B3AlP2Sb2 (Amm2)

B3AlP2Sb2 was derived from Ga3AlP2Sb2 (Amm2; itself made from GaSb by substitution) by replacing Ga by B.

Method
Structure relaxed by PBE in the program VASP. Relaxed separately: the machine-learned potential PET-MAD-S 1.6.

Computing times, on virtual CPUs of a shared server
Method | k-points | One run
PBE (VASP) | 9×5×5 | 76 s on 1 CPU
HSE03 (VASP) | 5×3×3 | 4.3 min on 2 CPUs
PET-MAD-S 1.6 | n/a | under 1 s on 1 CPU
One run is the wall time to compute the 8-atom cell from scratch, at fixed geometry with those k-points, plus any analysis of its bands, orbitals and charges, which differs between methods.

The density of states is a broadened average over interpolated bands, and can be 20% or more from the value at the Fermi level itself. PBE: This metal's shear constants change too much with the k-mesh or smearing to give. The formation energy's elemental references include orthorhombic P.

Properties
Formation energy (eV/atom): PBE gives 0.184, PET-MAD-S 1.6 gives 0.110
Volume per atom (Å³): PBE gives 17.06, PET-MAD-S 1.6 gives 16.70
Bulk modulus (GPa): PBE gives 92, PET-MAD-S 1.6 gives 105
Density of states at E_F (states/eV per atom): PBE gives 0.16
Highest phonon at Γ (cm⁻¹): PBE gives 627, PET-MAD-S 1.6 gives 669

It has no band gap in PBE. Local-orbital PBE+D4 in the program CP2K has no result, as its relaxation didn't settle in 14 steps.

Stability
At 0 K, PBE finds no imaginary vibration at the zone centre. In PBE it is unstable against its elements.

Structure
The crystal is orthorhombic (Amm2). Its primitive cell in POSCAR format:
B3AlP2Sb2
1.0
3.4822 0 0
0 3.723 5.2636
0 -3.723 5.2636
Al P B Sb
1 2 3 2
Direct
0.5 0.4697 0.4697
0.5 0.6467 0.0928
0.5 0.0928 0.6467
0 0.5231 0.0116
0.5 0.9821 0.9821
0 0.0116 0.5231
0 0.6454 0.6454
0 0.1286 0.1286